Relaxed structures: KCu2TaSe4

One point defect at a time was put into KCu2TaSe4: Ta-on-Cu antisite (site 2 of 2); Cu-on-Ta antisite. The perfect cell has 32 atoms. Its lattice was held, and the atoms relaxed.

KCu2TaSe4 (Pm), relaxed in r2SCAN:
{"group": "Pm", "cell": {"a": 5.673, "b": 7.745, "c": 9.975, "beta": 106.52}, "sites": [["Cu", "1a", 0.637, 0, 0.7877], ["Cu", "1b", 0.8493, 0.5, 0.2123], ["Cu", "2c", 0.2586, 0.25, 0], ["K", "1a", 0.186, 0, 0.3653], ["K", "1b", 0.8211, 0.5, 0.6351], ["Se", "1a", 0.7833, 0, 0.5801], ["Se", "1a", 0.9937, 0, 0.9939], ["Se", "1b", 0.2033, 0.5, 0.4199], ["Se", "1b", 0.9998, 0.5, 0.0061], ["Se", "2c", 0.3843, 0.2547, 0.7867], ["Se", "2c", 0.5976, 0.2452, 0.2133], ["Ta", "1a", 0.1347, 0, 0.7831], ["Ta", "1b", 0.3517, 0.5, 0.2169]]}

A neutral Ta-on-Cu antisite (site 2 of 2) in KCu2TaSe4 (Pm), 32-atom cell, relaxed in r2SCAN:
32
Lattice="-7.7446 0 -5.6726 7.7446 0 -5.6726 0 -9.5629 -2.8363" pbc="T T T"
Cu 0.023 -9.511 -12.772
Se 0.046 -7.483 -11.436
Cu -1.887 -7.532 -9.954
Ta 1.936 -2.096 -10.038
Se -0.101 -1.999 -8.582
Se 3.974 -1.999 -8.582
Se -1.913 -9.506 -8.511
Se 1.936 -9.527 -8.459
Se 5.785 -9.506 -8.511
K 1.936 -6.054 -8.517
K -5.808 -6.045 -8.534
Se -1.83 -5.547 -8.539
Se 5.703 -5.547 -8.539
Se -3.813 -2.129 -8.545
Cu -3.895 -9.511 -7.099
Ta -1.908 -7.486 -7.118
Ta 5.78 -7.486 -7.118
Cu -5.808 -2.105 -7.138
Ta 1.936 -1.948 -7.149
Se -3.918 -7.483 -5.763
Se 1.936 -4.024 -5.799
Se -5.808 -0.07 -5.754
Se 0.026 -7.552 -5.659
Se 3.846 -7.552 -5.659
Se -5.808 -4.086 -5.712
K -2.08 -3.483 -5.665
K 5.953 -3.483 -5.665
Cu -1.986 -7.532 -4.282
Ta 1.936 -2.082 -4.239
Cu -0.041 -0.038 -4.1
Cu 3.913 -0.038 -4.1
Se -0.06 -2.129 -2.873

A neutral Ta-on-Cu antisite (site 2 of 2) in KCu2TaSe4 (Pm), 32-atom cell, relaxed in PBEsol (doubtful: it relaxed to a cell whose proportions differ from the given one's by over 8%):
32
Lattice="-7.6189 0 -5.6177 7.6189 0 -5.6177 0 -9.3939 -2.8089" pbc="T T T"
Cu 0.038 -9.361 -12.619
Se 0.08 -7.352 -11.282
Ta 1.905 -2.104 -9.968
Cu -1.866 -7.379 -9.847
K -5.714 -5.929 -8.473
Se -1.843 -5.4 -8.457
Se 5.652 -5.4 -8.457
Se -3.723 -2.094 -8.452
Se -0.128 -2.022 -8.519
Se 3.938 -2.022 -8.519
Se -1.896 -9.349 -8.436
Se 1.905 -9.318 -8.388
Se 5.705 -9.349 -8.436
K 1.905 -5.909 -8.428
Cu -5.714 -2.094 -7.081
Ta 1.905 -1.898 -7.099
Cu -3.848 -9.361 -7.001
Ta -1.895 -7.338 -7.037
Ta 5.705 -7.338 -7.037
Se 1.905 -3.964 -5.754
Se -3.89 -7.352 -5.664
Se -5.714 -4.084 -5.703
Se -5.714 -0.07 -5.718
Se 0.051 -7.393 -5.596
Se 3.758 -7.393 -5.596
K -2.019 -3.433 -5.609
K 5.828 -3.433 -5.609
Cu -1.943 -7.379 -4.23
Ta 1.905 -2.035 -4.199
Cu -0.04 -0.024 -4.068
Cu 3.849 -0.024 -4.068
Se -0.087 -2.094 -2.834

A neutral Cu-on-Ta antisite in KCu2TaSe4 (Pm), 32-atom cell, relaxed in r2SCAN:
32
Lattice="-7.7446 0 -5.6726 7.7446 0 -5.6726 0 -9.5629 -2.8363" pbc="T T T"
Se 0.044 -7.599 -11.348
Cu 1.936 -1.926 -10.116
Cu -1.989 -7.579 -9.988
Cu 0.046 -0.111 -9.822
Se -2.101 -5.592 -8.577
Se 5.973 -5.592 -8.577
Se 0.088 -2.132 -8.622
Se 3.784 -2.132 -8.622
Se -1.994 -9.555 -8.533
Se 5.866 -9.555 -8.533
Se -5.808 -9.46 -8.546
K 1.936 -5.787 -8.511
Se -3.837 -1.961 -8.501
K -5.808 -6.022 -8.419
Ta -1.999 -7.522 -7.154
Ta 5.872 -7.522 -7.154
Cu 1.936 -2.034 -7.153
Cu -0.02 -9.558 -7.081
Cu 3.892 -9.558 -7.081
Cu -5.808 -2.003 -7.023
Se 0.021 -7.491 -5.822
Se 3.852 -7.491 -5.822
Se -3.916 -7.599 -5.676
Se 1.936 -0.068 -5.703
Se 1.936 -3.997 -5.616
Se -5.808 -3.934 -5.62
K -2.328 -3.547 -5.627
K 6.2 -3.547 -5.627
Cu -1.883 -7.579 -4.315
Ta 1.936 -2.047 -4.241
Cu -3.918 -0.111 -4.15
Se -0.036 -1.961 -2.829

A neutral Cu-on-Ta antisite in KCu2TaSe4 (Pm), 32-atom cell, relaxed in PBEsol (doubtful: it relaxed to a cell whose proportions differ from the given one's by over 8%):
32
Lattice="-7.6189 0 -5.6177 7.6189 0 -5.6177 0 -9.3939 -2.8089" pbc="T T T"
Se 0.078 -7.444 -11.226
Cu 1.905 -1.905 -10.001
Cu -1.945 -7.42 -9.887
Cu 0.046 -0.084 -9.746
Se -5.714 -9.311 -8.504
Se -2.049 -5.443 -8.496
Se 5.859 -5.443 -8.496
Se 0.05 -2.091 -8.53
Se 3.759 -2.091 -8.53
K 1.905 -5.694 -8.431
Se -3.743 -1.946 -8.41
K -5.714 -5.911 -8.327
Ta -1.962 -7.374 -7.079
Ta 5.772 -7.374 -7.079
Cu 1.905 -2.017 -7.07
Cu -0.018 -9.392 -7.011
Cu 3.828 -9.392 -7.011
Cu -5.714 -2.01 -6.974
Se 0.05 -7.356 -5.733
Se 3.759 -7.356 -5.733
Se 1.905 -0.054 -5.67
Se -1.956 -0.001 -5.664
Se 5.765 -0.001 -5.664
Se -3.887 -7.444 -5.609
Se 1.905 -3.973 -5.589
Se -5.714 -3.915 -5.561
K -2.295 -3.494 -5.571
K 6.105 -3.494 -5.571
Cu -1.865 -7.42 -4.269
Ta 1.905 -2.03 -4.205
Cu -3.855 -0.084 -4.128
Se -0.067 -1.946 -2.792
